Relaxed structures: SnSiO4

One point defect at a time was put into SnSiO4: O vacancy (4-fold site); Si vacancy; Sn-on-Si antisite. The perfect cell has 24 atoms. Its lattice was held, and the atoms relaxed.

A neutral O vacancy (4-fold site) in SnSiO4 (Cmmm), 24-atom cell, relaxed in PBE:
{"group": "Imm2", "cell": {"a": 6.326, "b": 11.904, "c": 6.503}, "sites": [["O", "2a", 0, 0, 0.1833], ["O", "2a", 0, 0, 0.8259], ["O", "2b", 0, 0.5, 0.8832], ["O", "4d", 0, 0.2461, 0.1775], ["O", "4d", 0, 0.2495, 0.8219], ["O", "8e", 0.2193, 0.3796, 0.5052], ["O", "8e", 0.2201, 0.1271, 0.5133], ["Si", "4d", 0, 0.1209, 0.0076], ["Si", "4d", 0, 0.3643, 0.9826], ["Sn", "2a", 0, 0, 0.5009], ["Sn", "2b", 0, 0.5, 0.3711], ["Sn", "4d", 0, 0.256, 0.503]]}

A neutral Sn-on-Si antisite in SnSiO4 (Cmmm), 24-atom cell, relaxed in PBE:
{"group": "Immm", "cell": {"a": 6.326, "b": 6.503, "c": 11.904}, "sites": [["O", "4e", 0.1953, 0, 0], ["O", "4f", 0.2152, 0, 0.5], ["O", "8l", 0, 0.3142, 0.3576], ["O", "8l", 0, 0.3244, 0.1219], ["O", "8m", 0.2204, 0, 0.2516], ["Si", "2d", 0, 0.5, 0], ["Si", "4j", 0, 0.5, 0.2424], ["Sn", "2b", 0, 0.5, 0.5], ["Sn", "4i", 0, 0, 0.1297], ["Sn", "4i", 0, 0, 0.3737]]}
